Mo4ZnAlC2 (P-6m2)

Mo4ZnAlC2 was built from Mo4ZnGaC2 (P-6m2) by replacing Ga by Al.

We optimised the atoms and lattice with plane-wave r2SCAN, keeping the symmetry. For comparison we relaxed it with the hybrid HSE06 and PBEsol.

Computing times, on virtual CPUs of a shared AMD EPYC server
Method | k-points | One run
r2SCAN | 15×15×3 | 57 s on 1 CPU
PBEsol | 15×15×3 | 39 s on 1 CPU
HSE06 | 12×12×3 | 66 s on 6 CPUs
One run is the wall time to compute the 8-atom cell from scratch, at fixed geometry with those k-points, plus any analysis of its bands, orbitals and charges, which differs between methods.

The formation energy's elemental references include diamond-cubic C. The resistivity is only the part that phonons cause in a perfect, ordered crystal, by the Boltzmann equation with harmonic phonons and no thermal expansion. In tests, half of 74 compounds measured 1.1 to 2 times r2SCAN's value, or 1.2 to 2.1 times PBEsol's, in part from their defects. A quarter measured more, carbides often several times as much, and a few about a third less than was computed. The mean over directions is the inverse of the mean conductivity, and is near a polycrystal's value. HSE06 tends to make a metal's bands too wide and its moments too large, so a GGA is often nearer to measurement.

data_Mo4ZnAlC2
_symmetry_space_group_name_H-M 'P-6m2'
_symmetry_Int_Tables_number 187
_cell_length_a 3.021
_cell_length_b 3.021
_cell_length_c 13.359
_cell_angle_alpha 90
_cell_angle_beta 90
_cell_angle_gamma 120
loop_
_atom_site_label
_atom_site_fract_x
_atom_site_fract_y
_atom_site_fract_z
C1 0.3333 0.6667 0.2492
Zn1 0.6667 0.3333 0
Al1 0 0 0.5
Mo1 0.6667 0.3333 0.339
Mo2 0 0 0.1621

At 0 K, r2SCAN finds no imaginary vibration in a supercell of 400 atoms.

Formation energy (eV/atom): r2SCAN gives −0.124, HSE06 gives −0.110, PBEsol gives −0.145
Volume per atom (Å³): r2SCAN gives 13.20, HSE06 gives 13.06, PBEsol gives 13.00
Resistivity from phonons at 300 K (mean over directions), in μΩ cm: r2SCAN gives 18.8, PBEsol gives 17.9
Bulk modulus (GPa): PBEsol gives 205

It has no band gap in r2SCAN, and the states at the Fermi level are mainly Mo d. It has none in HSE06 either.